Relaxed structures: HfZr

In HfZr, one Zr atom in 18 was replaced by Na, Sc or Y. All runs used one cell of 36 atoms, in which the atoms and the lattice relaxed.

Na substituting for Zr in HfZr (P-6m2), 1 in 18, relaxed in PBE:
{"group": "P-6m2", "cell": {"a": 9.655, "c": 10.244}, "sites": [["Hf", "6n", 0.1105, 0.5553, 0.2499], ["Hf", "6n", 0.1123, 0.2246, 0.2522], ["Hf", "6n", 0.4428, 0.2214, 0.2512], ["Na", "1a", 0, 0, 0], ["Zr", "1b", 0, 0, 0.5], ["Zr", "1c", "1/3", "2/3", 0], ["Zr", "1d", "1/3", "2/3", 0.5], ["Zr", "1e", "2/3", "1/3", 0], ["Zr", "1f", "2/3", "1/3", 0.5], ["Zr", "6l", 0.3359, 0.0025, 0], ["Zr", "6m", 0.0014, 0.3332, 0.5]]}

Sc substituting for Zr in HfZr (P-6m2), 1 in 18, relaxed in PBE:
{"group": "P-6m2", "cell": {"a": 9.66, "c": 10.232}, "sites": [["Hf", "6n", 0.1109, 0.5554, 0.2501], ["Hf", "6n", 0.1113, 0.2227, 0.2498], ["Hf", "6n", 0.444, 0.222, 0.2503], ["Sc", "1a", 0, 0, 0], ["Zr", "1b", 0, 0, 0.5], ["Zr", "1c", "1/3", "2/3", 0], ["Zr", "1d", "1/3", "2/3", 0.5], ["Zr", "1e", "2/3", "1/3", 0], ["Zr", "1f", "2/3", "1/3", 0.5], ["Zr", "6l", 0.3335, 0.0005, 0], ["Zr", "6m", 0.0005, 0.333, 0.5]]}

Y substituting for Zr in HfZr (P-6m2), 1 in 18, relaxed in PBE:
{"group": "P-6m2", "cell": {"a": 9.682, "c": 10.261}, "sites": [["Hf", "6n", 0.1107, 0.5554, 0.251], ["Hf", "6n", 0.1131, 0.2262, 0.253], ["Hf", "6n", 0.4436, 0.2218, 0.25], ["Y", "1a", 0, 0, 0], ["Zr", "1b", 0, 0, 0.5], ["Zr", "1c", "1/3", "2/3", 0], ["Zr", "1d", "1/3", "2/3", 0.5], ["Zr", "1e", "2/3", "1/3", 0], ["Zr", "1f", "2/3", "1/3", 0.5], ["Zr", "6l", 0.0012, 0.3375, 0], ["Zr", "6m", 0.3335, 0.0003, 0.5]]}
